Relaxed structures: In2GaN2As

A uniaxial stress strained In2GaN2As along [0001]. Positive strain is tensile. Indices refer to the conventional cell of the ordered crystal (P3m1). The atoms and the rest of the lattice relaxed, so that the only stress is the imposed one.

In2GaN2As (P3m1), relaxed in PBE (VASP):
{"group": "P3m1", "cell": {"a": 3.704, "c": 18.537}, "sites": [["As", "1a", 0, 0, 0.9931], ["As", "1c", "2/3", "1/3", 0.7753], ["Ga", "1a", 0, 0, 0.1837], ["Ga", "1c", "2/3", "1/3", 0.05], ["In", "1a", 0, 0, 0.4748], ["In", "1a", 0, 0, 0.8523], ["In", "1c", "2/3", "1/3", 0.3226], ["In", "1c", "2/3", "1/3", 0.6268], ["N", "1a", 0, 0, 0.289], ["N", "1a", 0, 0, 0.5948], ["N", "1c", "2/3", "1/3", 0.1559], ["N", "1c", "2/3", "1/3", 0.4417]]}

In2GaN2As (P3m1), -2% uniaxial strain along [0001], relaxed in PBE (VASP):
{"group": "P3m1", "cell": {"a": 3.725, "c": 18.166}, "sites": [["As", "1a", 0, 0, 0.9935], ["As", "1c", "2/3", "1/3", 0.7748], ["Ga", "1a", 0, 0, 0.1837], ["Ga", "1c", "2/3", "1/3", 0.0499], ["In", "1a", 0, 0, 0.4737], ["In", "1a", 0, 0, 0.8511], ["In", "1c", "2/3", "1/3", 0.3219], ["In", "1c", "2/3", "1/3", 0.6253], ["N", "1a", 0, 0, 0.2906], ["N", "1a", 0, 0, 0.5953], ["N", "1c", "2/3", "1/3", 0.1574], ["N", "1c", "2/3", "1/3", 0.4428]]}

In2GaN2As (P3m1), -1% uniaxial strain along [0001], relaxed in PBE (VASP):
{"group": "P3m1", "cell": {"a": 3.715, "c": 18.352}, "sites": [["As", "1a", 0, 0, 0.9933], ["As", "1c", "2/3", "1/3", 0.7751], ["Ga", "1a", 0, 0, 0.1837], ["Ga", "1c", "2/3", "1/3", 0.0499], ["In", "1a", 0, 0, 0.4743], ["In", "1a", 0, 0, 0.8517], ["In", "1c", "2/3", "1/3", 0.3223], ["In", "1c", "2/3", "1/3", 0.6261], ["N", "1a", 0, 0, 0.2898], ["N", "1a", 0, 0, 0.5951], ["N", "1c", "2/3", "1/3", 0.1566], ["N", "1c", "2/3", "1/3", 0.4422]]}

In2GaN2As (P3m1), +1% uniaxial strain along [0001], relaxed in PBE (VASP):
{"group": "P3m1", "cell": {"a": 3.694, "c": 18.722}, "sites": [["As", "1a", 0, 0, 0.993], ["As", "1c", "2/3", "1/3", 0.7756], ["Ga", "1a", 0, 0, 0.1838], ["Ga", "1c", "2/3", "1/3", 0.0501], ["In", "1a", 0, 0, 0.4751], ["In", "1a", 0, 0, 0.8528], ["In", "1c", "2/3", "1/3", 0.3229], ["In", "1c", "2/3", "1/3", 0.6273], ["N", "1a", 0, 0, 0.2884], ["N", "1a", 0, 0, 0.5945], ["N", "1c", "2/3", "1/3", 0.1553], ["N", "1c", "2/3", "1/3", 0.4411]]}

In2GaN2As (P3m1), +2% uniaxial strain along [0001], relaxed in PBE (VASP):
{"group": "P3m1", "cell": {"a": 3.685, "c": 18.908}, "sites": [["As", "1a", 0, 0, 0.9931], ["As", "1c", "2/3", "1/3", 0.776], ["Ga", "1a", 0, 0, 0.1839], ["Ga", "1c", "2/3", "1/3", 0.0503], ["In", "1a", 0, 0, 0.4754], ["In", "1a", 0, 0, 0.8534], ["In", "1c", "2/3", "1/3", 0.3231], ["In", "1c", "2/3", "1/3", 0.6277], ["N", "1a", 0, 0, 0.2877], ["N", "1a", 0, 0, 0.5942], ["N", "1c", "2/3", "1/3", 0.1548], ["N", "1c", "2/3", "1/3", 0.4406]]}

In2GaN2As (P3m1), +2% uniaxial strain along [0001], other dimensions held, relaxed in PBE (VASP):
{"group": "P3m1", "cell": {"a": 3.704, "c": 18.908}, "sites": [["As", "1a", 0, 0, 0.9934], ["As", "1c", "2/3", "1/3", 0.7762], ["Ga", "1a", 0, 0, 0.184], ["Ga", "1c", "2/3", "1/3", 0.0503], ["In", "1a", 0, 0, 0.4751], ["In", "1a", 0, 0, 0.8533], ["In", "1c", "2/3", "1/3", 0.3229], ["In", "1c", "2/3", "1/3", 0.6273], ["N", "1a", 0, 0, 0.2879], ["N", "1a", 0, 0, 0.5941], ["N", "1c", "2/3", "1/3", 0.1549], ["N", "1c", "2/3", "1/3", 0.4406]]}
